Relaxed structures: GeSiO4

One point defect at a time was put into GeSiO4: O vacancy (next to 1 Ge and 2 Si); Si vacancy. The perfect cell has 36 atoms. Its lattice was held, and the atoms relaxed.

A neutral O vacancy (next to 1 Ge and 2 Si) in GeSiO4 (P21/c), 36-atom cell, relaxed in PBEsol (VASP):
35
Lattice="-2.123 4.3182 4.6568 -5.1188 -4.3182 -0.0502 2.9958 -4.3182 4.707" pbc="T T T"
Ge -5.097 -4.304 -0.039
O -3.598 -3.397 0.763
O 0.1 -0.766 1.673
Ge -1.31 -1.998 2.246
Si -3.624 -4.319 2.322
O -2.18 0.717 2.913
O -2.198 -3.564 2.977
O -4.718 -3.056 3.075
O 0.397 -3.023 3.11
O -3.596 -0.911 3.817
O -3.598 -5.204 3.875
O -0.963 -5.699 4.04
O -6.106 -1.372 3.959
O -0.995 -1.389 4.044
Si -4.69 -2.192 4.629
Si 0.449 -2.167 4.641
Si -4.621 2.116 4.622
Ge -2.097 -4.326 4.656
Ge -2.091 -0.036 4.657
O -3.208 1.308 5.226
O -3.234 -2.945 5.309
O 1.89 -2.93 5.337
O -0.591 -3.505 5.473
O -0.621 0.866 5.451
O -4.67 -1.279 6.174
O 0.453 -1.293 6.258
O -1.983 -5.139 6.351
O -2.045 -0.8 6.362
Ge 1.92 -2.159 7.026
Ge -3.221 -2.115 6.988
Si -0.67 0.056 7.046
Si -0.721 -4.205 7.091
O -4.309 -3.528 7.634
O -1.724 -3.016 7.777
O -0.613 -0.869 8.623
